Relaxed structures: Ga3P3H2

Sheets with different numbers of (0001) layers were taken from layered Ga3P3H2, stacked as in the bulk. Indices refer to the conventional cell of the ordered crystal (R3m). Each sheet stands free in vacuum, and its atoms and in-plane lattice relaxed.

A sheet of Ga3P3H2 (R3m), 1 layer, relaxed in PBE+D3(BJ) (VASP):
8
Lattice="3.8551 0 0 -1.9275 3.3386 0 0 0 23.088" pbc="T T F"
H 1.928 1.113 6.488
P 1.928 1.113 7.913
Ga 0 0 8.738
Ga 0 0 11.197
P 1.928 1.113 12.068
Ga 1.928 1.113 14.384
P 0 0 15.189
H 0 0 16.612

A sheet of Ga3P3H2 (R3m), 2 layers, relaxed in PBE+D3(BJ) (VASP):
16
Lattice="3.8583 0 0 -1.9291 3.3414 0 0 0 33.7775" pbc="T T F"
H 1.929 1.114 6.487
P 1.929 1.114 7.912
Ga 0 0 8.736
Ga 0 0 11.195
P 1.929 1.114 12.061
Ga 1.929 1.114 14.377
P 0 0 15.172
H 0 0 16.591
H 0 2.228 17.199
P 0 2.228 18.62
Ga 1.929 1.114 19.434
Ga 1.929 1.114 21.892
P 0 2.228 22.76
Ga 0 2.228 25.076
P 1.929 1.114 25.879
H 1.929 1.114 27.302
